Crystal record: Rb2In2As2O (C2/m)

The starting structure is a calculated one from the Alexandria database (agm004544501).

We optimised the atoms and lattice with plane-wave HSE06 in VASP, keeping the symmetry. We then ran the hybrid HSEsol (VASP) on the result. For comparison we relaxed it with r2SCAN (VASP) and the machine-learned potential MACE-MPA-0.

Computing times, on virtual CPUs of a shared AMD EPYC server
Method | k-points | One run
HSE06 (VASP) | 3×3×2 | 6.3 min on 8 CPUs
r2SCAN (VASP) | 6×6×4 | 5.6 min on 2 CPUs
HSEsol (VASP) | 4×4×2 | 4.7 min on 16 CPUs
MACE-MPA-0 | n/a | under 1 s on 1 CPU
One run is the wall time to compute the 7-atom cell from scratch, at fixed geometry with those k-points, plus any analysis of its bands, orbitals and charges, which differs between methods. Semilocal runs correct the energies, forces and stresses of HSE06 (VASP) for a coarse k-mesh, and a single run's time leaves them out.

HSEsol is HSE06's screened hybrid on PBEsol in place of PBE. The HSE06 k-mesh is coarse, which can put its gap about 0.1 eV off.

The crystal is monoclinic (C2/m). Its primitive cell in POSCAR format:
Rb2In2As2O
1.0
6.5296 -2.1498 0.0031
6.5296 2.1498 0.0031
-4.195 0 6.9852
O As Rb In
1 2 2 2
Direct
0 0 0
0.1948 0.1948 0.7454
0.8052 0.8052 0.2546
0.4447 0.4447 0.6888
0.5553 0.5553 0.3112
0.1767 0.1767 0.0662
0.8233 0.8233 0.9338

In has 3 As at 2.67 to 2.74 and 1 O at 2.08 Å.

Band gap (eV): HSE06 gives 1.55, r2SCAN gives 1.25, HSEsol gives 1.41
Formation energy (eV/atom): HSE06 gives −0.822, r2SCAN gives −0.929, MACE-MPA-0 gives −0.757
Volume per atom (Å³): HSE06 gives 28.02, r2SCAN gives 27.79, MACE-MPA-0 gives 28.13
Bulk modulus (GPa): MACE-MPA-0 gives 25
Harmonic-mean electron mass (m_e): r2SCAN gives 0.167
Shear modulus (GPa): MACE-MPA-0 gives 14
Debye temperature from elasticity (K): MACE-MPA-0 gives 183
Highest TO phonon at Γ (cm⁻¹): MACE-MPA-0 gives 519

In HSE06 the gap is direct; the valence edge is mainly As p. Local-orbital PBEsol in the program SIESTA disagrees on the band gap, giving 0.78 eV. PBEsol in the program VASP disagrees on the band gap, giving 0.79 eV.

At 0 K, PBEsol in the program VASP finds no imaginary vibration at the zone centre.